Relaxed structures: CoTi

The outermost plane of Ti on both faces of a (110) film of CoTi was replaced by Al, Ga or Pt. The film has 12 atoms in its cell. They relaxed, at the in-plane lattice that an earlier step gave it.

A (110) film of CoTi, about 12 Å thick, relaxed in PBEsol (VASP):
12
Lattice="2.9368 0 0 0 4.1533 0 0 0 23.3833" pbc="T T F"
Ti 0 2.077 6.476
Co 1.468 0 6.763
Ti 0 0 8.597
Co 1.468 2.077 8.569
Co 1.468 0 10.676
Ti 0 2.077 10.663
Ti 0 0 12.72
Co 1.468 2.077 12.707
Co 1.468 0 14.814
Ti 0 2.077 14.787
Co 1.468 2.077 16.621
Ti 0 0 16.907

A (110) film of CoTi, about 12 Å thick, with Al for the outermost Ti, spin-polarized, relaxed in PBEsol (VASP):
12
Lattice="2.9368 0 0 0 4.1533 0 0 0 23.4315" pbc="T T F"
Al 0 2.077 6.563
Co 1.468 0 6.758
Ti 0 0 8.531
Co 1.468 2.077 8.731
Co 1.468 0 10.703
Ti 0 2.077 10.675
Co 1.468 2.077 12.728
Ti 0 0 12.757
Co 1.468 0 14.701
Ti 0 2.077 14.9
Co 1.468 2.077 16.673
Al 0 0 16.869

A (110) film of CoTi, about 12 Å thick, with Ga for the outermost Ti, spin-polarized, relaxed in PBEsol (VASP):
12
Lattice="2.9368 0 0 0 4.1533 0 0 0 23.4315" pbc="T T F"
Ga 0 2.077 6.561
Co 1.468 0 6.735
Ti 0 0 8.52
Co 1.468 2.077 8.747
Co 1.468 0 10.691
Ti 0 2.077 10.676
Co 1.468 2.077 12.741
Ti 0 0 12.755
Co 1.468 0 14.685
Ti 0 2.077 14.911
Co 1.468 2.077 16.697
Ga 0 0 16.87

A (110) film of CoTi, about 12 Å thick, with Pt for the outermost Ti, spin-polarized, relaxed in PBEsol (VASP):
12
Lattice="2.9368 0 0 0 4.1533 0 0 0 23.4315" pbc="T T F"
Co 1.468 0 6.554
Pt 0 2.077 6.664
Ti 0 0 8.436
Co 1.468 2.077 8.877
Co 1.468 0 10.653
Ti 0 2.077 10.683
Ti 0 0 12.748
Co 1.468 2.077 12.778
Co 1.468 0 14.554
Ti 0 2.077 14.995
Pt 0 0 16.768
Co 1.468 2.077 16.878
